Pb3Zr3In2N2 (P-4m2)

Pb3Zr3In2N2 was derived from Sr3Zr3In2N2 (P-4m2; itself made from Gd3InN by substitution) by replacing Sr by Pb.

Method
PBEsol: plane-wave DFT (VASP), gave the structure
PET-MAD-S 1.6: machine-learned potential, relaxed for itself

Computing times, on virtual CPUs of a shared server
Method | k-points | One run
PBEsol (VASP) | 7×7×4 | 3.6 min on 2 CPUs
r2SCAN (VASP) | 7×7×4 | 5.7 min on 6 CPUs
PET-MAD-S 1.6 | n/a | under 1 s on 1 CPU
One run is the wall time to compute the 10-atom cell from scratch, at fixed geometry with those k-points, plus any analysis of its bands, orbitals and charges, which differs between methods.

The cell's proportions changed by 46% as it relaxed. A machine-learned potential finds that this structure, once disturbed, distorts and gains at least 93 meV per atom. The density of states is a broadened average over interpolated bands, and can be 20% or more from the value at the Fermi level itself.

Properties
Method | Formation energy (eV/atom) | Volume per atom (Å³) | Density of states at E_F (states/eV per atom)
PBEsol | −0.310 | 22.35 | 0.39
PET-MAD-S 1.6 | −0.345 | 23.04 | n/a

It has no band gap in PBEsol. With 9×9×5 k-points in place of 7×7×4, PBEsol gives a density of states at E_F of 0.35 states/eV per atom.

Stability
At 0 K, PET-MAD-S 1.6 finds it unstable, with imaginary vibration at the zone centre (down to 40i cm⁻¹).

Structure
The crystal is tetragonal (P-4m2). Its primitive cell in extended XYZ format, in Å:
10
Lattice="-4.2417 0 0 0 -4.2417 0 0 0 12.42" pbc="T T T"
N 0 0 10.32
N 0 0 2.1
Pb 0 -2.121 8.845
Pb 0 0 6.21
Pb -2.121 0 3.575
Zr 0 0 0
Zr -2.121 0 9.953
Zr 0 -2.121 2.467
In -2.121 -2.121 0
In -2.121 -2.121 6.21